Relaxed structures: Sc4ZrAg5

In Sc4ZrAg5, every Sc atom was replaced by Lu or Hf. Each began in the structure of Sc4ZrAg5, and the atoms and the lattice relaxed within its symmetry.

Sc4ZrAg5 (P4/mmm), relaxed in r2SCAN (our DFT code):
{"group": "P4/mmm", "cell": {"a": 3.401, "c": 17.25}, "sites": [["Ag", "1d", 0.5, 0.5, 0.5], ["Ag", "2h", 0.5, 0.5, 0.1049], ["Ag", "2h", 0.5, 0.5, 0.3011], ["Sc", "2g", 0, 0, 0.2022], ["Sc", "2g", 0, 0, 0.4005], ["Zr", "1a", 0, 0, 0]]}

Sc4ZrAg5 (P4/mmm), relaxed in PBEsol (our DFT code):
{"group": "P4/mmm", "cell": {"a": 3.371, "c": 17.034}, "sites": [["Ag", "1d", 0.5, 0.5, 0.5], ["Ag", "2h", 0.5, 0.5, 0.1047], ["Ag", "2h", 0.5, 0.5, 0.301], ["Sc", "2g", 0, 0, 0.2017], ["Sc", "2g", 0, 0, 0.4003], ["Zr", "1a", 0, 0, 0]]}

Sc4ZrAg5 (P4/mmm), relaxed in vdW-DF3-opt1 (Quantum ESPRESSO):
{"group": "P4/mmm", "cell": {"a": 3.374, "c": 17.053}, "sites": [["Ag", "1d", 0.5, 0.5, 0.5], ["Ag", "2h", 0.5, 0.5, 0.1055], ["Ag", "2h", 0.5, 0.5, 0.3012], ["Sc", "2g", 0, 0, 0.202], ["Sc", "2g", 0, 0, 0.4005], ["Zr", "1a", 0, 0, 0]]}

Sc4ZrAg5 (P4/mmm), relaxed in r2SCAN+SOC (our DFT code):
{"group": "P4/mmm", "cell": {"a": 3.399, "c": 17.253}, "sites": [["Ag", "1d", 0.5, 0.5, 0.5], ["Ag", "2h", 0.5, 0.5, 0.1049], ["Ag", "2h", 0.5, 0.5, 0.3011], ["Sc", "2g", 0, 0, 0.2022], ["Sc", "2g", 0, 0, 0.4005], ["Zr", "1a", 0, 0, 0]]}

Sc4ZrAg5 (P4/mmm), relaxed in HSE06 (our DFT code):
{"group": "P4/mmm", "cell": {"a": 3.416, "c": 17.35}, "sites": [["Ag", "1d", 0.5, 0.5, 0.5], ["Ag", "2h", 0.5, 0.5, 0.1037], ["Ag", "2h", 0.5, 0.5, 0.301], ["Sc", "2g", 0, 0, 0.202], ["Sc", "2g", 0, 0, 0.4002], ["Zr", "1a", 0, 0, 0]]}

Sc4ZrAg5 (P4/mmm), relaxed in HSE12s (our DFT code):
{"group": "P4/mmm", "cell": {"a": 3.422, "c": 17.397}, "sites": [["Ag", "1d", 0.5, 0.5, 0.5], ["Ag", "2h", 0.5, 0.5, 0.1036], ["Ag", "2h", 0.5, 0.5, 0.301], ["Sc", "2g", 0, 0, 0.2017], ["Sc", "2g", 0, 0, 0.4001], ["Zr", "1a", 0, 0, 0]]}

Sc4ZrAg5 (P4/mmm), relaxed in optB88-vdW (CP2K):
{"group": "P4/mmm", "cell": {"a": 3.409, "c": 17.33}, "sites": [["Ag", "1d", 0.5, 0.5, 0.5], ["Ag", "2h", 0.5, 0.5, 0.1064], ["Ag", "2h", 0.5, 0.5, 0.3012], ["Sc", "2g", 0, 0, 0.2021], ["Sc", "2g", 0, 0, 0.4005], ["Zr", "1a", 0, 0, 0]]}

Lu4ZrAg5 (P4/mmm), relaxed in PBEsol (our DFT code):
{"group": "P4/mmm", "cell": {"a": 3.475, "c": 17.458}, "sites": [["Ag", "1d", 0.5, 0.5, 0.5], ["Ag", "2h", 0.5, 0.5, 0.0952], ["Ag", "2h", 0.5, 0.5, 0.2981], ["Lu", "2g", 0, 0, 0.1971], ["Lu", "2g", 0, 0, 0.3986], ["Zr", "1a", 0, 0, 0]]}

Lu4ZrAg5 (P4/mmm), relaxed in r2SCAN+SOC (our DFT code):
{"group": "P4/mmm", "cell": {"a": 3.502, "c": 17.641}, "sites": [["Ag", "1d", 0.5, 0.5, 0.5], ["Ag", "2h", 0.5, 0.5, 0.0961], ["Ag", "2h", 0.5, 0.5, 0.2986], ["Lu", "2g", 0, 0, 0.1979], ["Lu", "2g", 0, 0, 0.3989], ["Zr", "1a", 0, 0, 0]]}

Lu4ZrAg5 (P4/mmm), relaxed in HSE06 (our DFT code):
{"group": "P4/mmm", "cell": {"a": 3.538, "c": 17.852}, "sites": [["Ag", "1d", 0.5, 0.5, 0.5], ["Ag", "2h", 0.5, 0.5, 0.0934], ["Ag", "2h", 0.5, 0.5, 0.298], ["Lu", "2g", 0, 0, 0.1968], ["Lu", "2g", 0, 0, 0.3984], ["Zr", "1a", 0, 0, 0]]}

Lu4ZrAg5 (P4/mmm), relaxed in HSE12s (our DFT code):
{"group": "P4/mmm", "cell": {"a": 3.548, "c": 17.914}, "sites": [["Ag", "1d", 0.5, 0.5, 0.5], ["Ag", "2h", 0.5, 0.5, 0.0931], ["Ag", "2h", 0.5, 0.5, 0.2978], ["Lu", "2g", 0, 0, 0.1965], ["Lu", "2g", 0, 0, 0.3984], ["Zr", "1a", 0, 0, 0]]}

Hf4ZrAg5 (P4/mmm), relaxed in PBEsol (our DFT code):
{"group": "P4/mmm", "cell": {"a": 3.001, "c": 20.826}, "sites": [["Ag", "1d", 0.5, 0.5, 0.5], ["Ag", "2h", 0.5, 0.5, 0.1021], ["Ag", "2h", 0.5, 0.5, 0.3008], ["Hf", "2g", 0, 0, 0.2011], ["Hf", "2g", 0, 0, 0.4003], ["Zr", "1a", 0, 0, 0]]}

Hf4ZrAg5 (P4/mmm), relaxed in vdW-DF3-opt1 (Quantum ESPRESSO):
{"group": "P4/mmm", "cell": {"a": 3.002, "c": 20.88}, "sites": [["Ag", "1d", 0.5, 0.5, 0.5], ["Ag", "2h", 0.5, 0.5, 0.1025], ["Ag", "2h", 0.5, 0.5, 0.301], ["Hf", "2g", 0, 0, 0.2013], ["Hf", "2g", 0, 0, 0.4004], ["Zr", "1a", 0, 0, 0]]}

Hf4ZrAg5 (P4/mmm), relaxed in r2SCAN+SOC (our DFT code):
{"group": "P4/mmm", "cell": {"a": 3.033, "c": 20.964}, "sites": [["Ag", "1d", 0.5, 0.5, 0.5], ["Ag", "2h", 0.5, 0.5, 0.1027], ["Ag", "2h", 0.5, 0.5, 0.3012], ["Hf", "2g", 0, 0, 0.2015], ["Hf", "2g", 0, 0, 0.4004], ["Zr", "1a", 0, 0, 0]]}

Hf4ZrAg5 (P4/mmm), relaxed in HSE06 (our DFT code):
{"group": "P4/mmm", "cell": {"a": 3.052, "c": 21.052}, "sites": [["Ag", "1d", 0.5, 0.5, 0.5], ["Ag", "2h", 0.5, 0.5, 0.102], ["Ag", "2h", 0.5, 0.5, 0.3009], ["Hf", "2g", 0, 0, 0.2009], ["Hf", "2g", 0, 0, 0.4002], ["Zr", "1a", 0, 0, 0]]}

Hf4ZrAg5 (P4/mmm), relaxed in HSE12s (our DFT code):
{"group": "P4/mmm", "cell": {"a": 3.056, "c": 21.146}, "sites": [["Ag", "1d", 0.5, 0.5, 0.5], ["Ag", "2h", 0.5, 0.5, 0.1019], ["Ag", "2h", 0.5, 0.5, 0.3008], ["Hf", "2g", 0, 0, 0.2009], ["Hf", "2g", 0, 0, 0.4002], ["Zr", "1a", 0, 0, 0]]}

Hf4ZrAg5 (P4/mmm), relaxed in optB88-vdW (CP2K):
{"group": "P4/mmm", "cell": {"a": 3.043, "c": 21.277}, "sites": [["Ag", "1d", 0.5, 0.5, 0.5], ["Ag", "2h", 0.5, 0.5, 0.1026], ["Ag", "2h", 0.5, 0.5, 0.3008], ["Hf", "2g", 0, 0, 0.2011], ["Hf", "2g", 0, 0, 0.4002], ["Zr", "1a", 0, 0, 0]]}

Lu4ZrAg5 (P4/mmm), held on the lattice of Sc4ZrAg5, relaxed in r2SCAN (our DFT code):
{"group": "P4/mmm", "cell": {"a": 3.401, "c": 17.251}, "sites": [["Ag", "1d", 0.5, 0.5, 0.5], ["Ag", "2h", 0.5, 0.5, 0.0974], ["Ag", "2h", 0.5, 0.5, 0.2988], ["Lu", "2g", 0, 0, 0.1983], ["Lu", "2g", 0, 0, 0.3991], ["Zr", "1a", 0, 0, 0]]}

Lu4ZrAg5 (P4/mmm), held on the lattice of Sc4ZrAg5, relaxed in PBEsol (our DFT code):
{"group": "P4/mmm", "cell": {"a": 3.371, "c": 17.031}, "sites": [["Ag", "1d", 0.5, 0.5, 0.5], ["Ag", "2h", 0.5, 0.5, 0.097], ["Ag", "2h", 0.5, 0.5, 0.2985], ["Lu", "2g", 0, 0, 0.1977], ["Lu", "2g", 0, 0, 0.3989], ["Zr", "1a", 0, 0, 0]]}

Lu4ZrAg5 (P4/mmm), held on the lattice of Sc4ZrAg5, relaxed in r2SCAN+SOC (our DFT code):
{"group": "P4/mmm", "cell": {"a": 3.399, "c": 17.251}, "sites": [["Ag", "1d", 0.5, 0.5, 0.5], ["Ag", "2h", 0.5, 0.5, 0.0977], ["Ag", "2h", 0.5, 0.5, 0.2989], ["Lu", "2g", 0, 0, 0.1984], ["Lu", "2g", 0, 0, 0.3991], ["Zr", "1a", 0, 0, 0]]}

Lu4ZrAg5 (P4/mmm), held on the lattice of Sc4ZrAg5, relaxed in HSE06 (our DFT code):
{"group": "P4/mmm", "cell": {"a": 3.415, "c": 17.358}, "sites": [["Ag", "1d", 0.5, 0.5, 0.5], ["Ag", "2h", 0.5, 0.5, 0.0954], ["Ag", "2h", 0.5, 0.5, 0.2986], ["Lu", "2g", 0, 0, 0.1979], ["Lu", "2g", 0, 0, 0.3988], ["Zr", "1a", 0, 0, 0]]}

Lu4ZrAg5 (P4/mmm), held on the lattice of Sc4ZrAg5, relaxed in HSE12s (our DFT code):
{"group": "P4/mmm", "cell": {"a": 3.422, "c": 17.397}, "sites": [["Ag", "1d", 0.5, 0.5, 0.5], ["Ag", "2h", 0.5, 0.5, 0.0953], ["Ag", "2h", 0.5, 0.5, 0.2984], ["Lu", "2g", 0, 0, 0.1976], ["Lu", "2g", 0, 0, 0.3988], ["Zr", "1a", 0, 0, 0]]}
